Monoclinic PtPd2Zn6 from first principles

This crystal was built from PtPd2Cu6 (C2/m) by replacing Cu by Zn.

We optimised the atoms and lattice with plane-wave PBEsol, keeping the symmetry. For comparison we relaxed it with the machine-learned potential MACE-MPA-0.

Computing times, on virtual CPUs of a shared AMD EPYC server
Method | k-points | One run
PBEsol | 10×10×5 | 93 s on 1 CPU
r2SCAN | 10×10×5 | 78 s on 1 CPU
HSE06 | 10×10×5 | 70 s on 12 CPUs
HSE12 | 10×10×5 | 63 s on 12 CPUs
MACE-MPA-0 | n/a | under 1 s on 1 CPU
One run is the wall time to compute the 9-atom cell from scratch, at fixed geometry with those k-points, plus any analysis of its bands, orbitals and charges, which differs between methods.

The density of states is a broadened average over interpolated bands, and can be 20% or more from the value at the Fermi level itself.

Formation energy (eV/atom): PBEsol gives −0.428, MACE-MPA-0 gives −0.423
Volume per atom (Å³): PBEsol gives 13.81, MACE-MPA-0 gives 14.51
Bulk modulus (GPa): MACE-MPA-0 gives 111
Density of states at E_F (states/eV per atom): PBEsol gives 0.25

It has no band gap in PBEsol. It has none in HSE06 or HSE12 either.

At 0 K, MACE-MPA-0 finds no imaginary vibration in a supercell of 72 atoms.

data_PtPd2Zn6
_symmetry_space_group_name_H-M 'C2/m'
_symmetry_Int_Tables_number 12
_cell_length_a 8.872
_cell_length_b 3.838
_cell_length_c 7.971
_cell_angle_alpha 90
_cell_angle_beta 113.7
_cell_angle_gamma 90
loop_
_atom_site_label
_atom_site_fract_x
_atom_site_fract_y
_atom_site_fract_z
Zn1 0.0032 0 0.3419
Zn2 0.333 0 0.1052
Zn3 0.6592 0 0.2284
Pd1 0.3268 0 0.4269
Pt1 0 0 0